Orthorhombic Li4Co4PAs3 from first principles

Li4Co4PAs3 was derived from Li4Fe4PAs3 (Amm2; itself made from LiFeAs by substitution) by replacing Fe by Co.

How was it computed?
The geometry is from PBEsol (VASP, 520 eV cutoff) under symmetry constraints. Values from the machine-learned potential MACE-MPA-0 follow a separate relaxation.

Computing times, on virtual CPUs of a shared server
Method | k-points | One run
PBEsol (VASP) | 8×5×5 | 2.7 min on 2 CPUs
MACE-MPA-0 | n/a | under 1 s on 1 CPU
One run is the wall time to compute the 12-atom cell from scratch, at fixed geometry with those k-points, plus any analysis of its bands, orbitals and charges, which differs between methods.

The density of states is a broadened average over interpolated bands, and can be 20% or more from the value at the Fermi level itself. The properties listed below are for a state with no moment on Co. The formation energy's elemental references include orthorhombic P.

Where are the atoms?
The crystal is orthorhombic, Amm2 (No. 38), with a = 3.664 Å, b = 7.336 Å, c = 12.036 Å. Its sites are Li 2b (1/2, 0, 0.5875), 4d (0, 0.263, 0.4160), 2b (1/2, 0, 0.0776); P 2b (1/2, 0, 0.8519); Co 2a (0, 0, 0.7518), 4e (1/2, 0.250, 0.2526), 2a (0, 0, 0.2538); As 4d (0, 0.248, 0.1346), 2b (1/2, 0, 0.3711).

What does the calculation predict?
Formation energy (eV/atom): PBEsol gives −0.574, MACE-MPA-0 gives −0.550
Volume per atom (Å³): PBEsol gives 13.48, MACE-MPA-0 gives 14.40
Bulk modulus (GPa): MACE-MPA-0 gives 62
Density of states within 0.4 eV of E_F (states/eV per atom): PBEsol gives 0.61

It has no band gap in PBEsol, and the states at the Fermi level are mainly Co d.

What is known of its stability?
At 0 K, MACE-MPA-0 finds no imaginary vibration in a supercell of 24 atoms.